BaSrLa2Ag2Se6 (Pm)

BaSrLa2Ag2Se6 was derived from SrLaAgSe3 (P21/m) by replacing 50% of the Sr by Ba in an ordered pattern.

PBEsol: plane-wave DFT (VASP), gave the structure
HSE06: hybrid DFT (VASP), at the PBEsol geometry
r2SCAN: meta-GGA DFT (VASP), relaxed for itself
B1WC: hybrid DFT (VASP), at the PBEsol geometry

Computing times, on virtual CPUs of a shared Intel Xeon server
Method | k-points | One run
PBEsol (VASP) | 3×6×3 | 3.6 min on 4 CPUs
r2SCAN (VASP) | 3×6×3 | 2.8 min on 12 CPUs
B1WC (VASP) | 2×3×2 | 4.8 min on 16 CPUs
HSE06 (VASP) | 2×3×2 | 5.1 min on 16 CPUs
One run is the wall time to compute the 12-atom cell from scratch, at fixed geometry with those k-points, plus any analysis of its bands, orbitals and charges, which differs between methods.

B1WC is a global hybrid on the Wu-Cohen GGA, made for ferroelectric oxides.

The crystal is monoclinic (Pm). Its primitive cell in POSCAR format:
BaSrLa2Ag2Se6
1.0
8.0268 0 0.0554
0 4.28 0
-2.4512 0 9.6807
Se Ba Sr Ag La
6 1 1 2 2
Direct
0.0306 0.75 0.3421
0.9678 0.25 0.6611
0.5534 0.75 0.3432
0.455 0.25 0.6475
0.7271 0.75 0.9562
0.2626 0.25 0.0478
0.2669 0.75 0.8024
0.7429 0.25 0.2019
0.0765 0.75 0.0914
0.9146 0.25 0.9108
0.7126 0.75 0.6468
0.2899 0.25 0.3489

Ba has 6 Se at 3.22 to 3.27 Å.

At 0 K, PBEsol finds no imaginary vibration at the zone centre, though r2SCAN finds almost no stiffness against one strain.

Property | Method and value
Band gap (eV) | PBEsol gives 1.05, HSE06 gives 1.89, r2SCAN gives 1.50, B1WC gives 1.96
Formation energy (eV/atom) | PBEsol gives −1.556
Volume per atom (Å³) | PBEsol gives 27.76, r2SCAN gives 29.23
Bulk modulus (GPa) | PBEsol gives 27
Shear modulus (GPa) | PBEsol gives 12
Debye temperature from elasticity (K) | PBEsol gives 155

In PBEsol the gap is indirect; the valence edge is mainly Se p. The machine-learned potential MACE-MPA-0 has no result, as it relaxes the crystal to another structure.